Relaxed structures: InGaAsSb

In InGaAsSb, every Ga atom was replaced by B or Al. Each began in the structure of InGaAsSb, and the atoms and the lattice relaxed within its symmetry.

InBAsSb (Pm), relaxed in PBEsol (VASP):
{"group": "Pm", "cell": {"a": 7.156, "b": 3.881, "c": 7.163, "beta": 114.52}, "sites": [["As", "1a", 0.8317, 0, 0.6426], ["As", "1b", 0.9247, 0.5, 0.0971], ["B", "1a", 0.5023, 0, 0.5069], ["B", "1a", 0.9819, 0, 0.9773], ["In", "1b", 0.5391, 0.5, 0.0232], ["In", "1b", 0.9776, 0.5, 0.494], ["Sb", "1a", 0.346, 0, 0.1491], ["Sb", "1b", 0.3965, 0.5, 0.6098]]}

InAlAsSb (Pm), relaxed in r2SCAN (VASP):
{"group": "Pm", "cell": {"a": 7.508, "b": 4.328, "c": 7.522, "beta": 109.57}, "sites": [["Al", "1a", 0.506, 0, 0.5171], ["Al", "1a", 0.9935, 0, 0.9834], ["As", "1a", 0.6349, 0, 0.8664], ["As", "1b", 0.1145, 0.5, 0.8854], ["In", "1b", 0.0058, 0.5, 0.5145], ["In", "1b", 0.4953, 0.5, 0.987], ["Sb", "1a", 0.1337, 0, 0.363], ["Sb", "1b", 0.6163, 0.5, 0.3832]]}

InAlAsSb (Pm), held on the lattice of InGaAsSb, relaxed in r2SCAN (VASP):
{"group": "Pm", "cell": {"a": 7.524, "b": 4.322, "c": 7.53, "beta": 109.82}, "sites": [["Al", "1a", 0.5059, 0, 0.5172], ["Al", "1a", 0.9936, 0, 0.9833], ["As", "1a", 0.635, 0, 0.8666], ["As", "1b", 0.1146, 0.5, 0.8852], ["In", "1b", 0.0056, 0.5, 0.5143], ["In", "1b", 0.4953, 0.5, 0.987], ["Sb", "1a", 0.1337, 0, 0.363], ["Sb", "1b", 0.6162, 0.5, 0.3833]]}

InAlAsSb (Pm), held on the lattice of InGaAsSb, relaxed in PBEsol (VASP):
{"group": "Pm", "cell": {"a": 7.491, "b": 4.305, "c": 7.497, "beta": 109.77}, "sites": [["Al", "1a", 0.5058, 0, 0.5175], ["Al", "1a", 0.9938, 0, 0.9829], ["As", "1a", 0.6347, 0, 0.8679], ["As", "1b", 0.1154, 0.5, 0.8851], ["In", "1b", 0.0056, 0.5, 0.5141], ["In", "1b", 0.4953, 0.5, 0.9871], ["Sb", "1a", 0.1333, 0, 0.3626], ["Sb", "1b", 0.6162, 0.5, 0.3828]]}
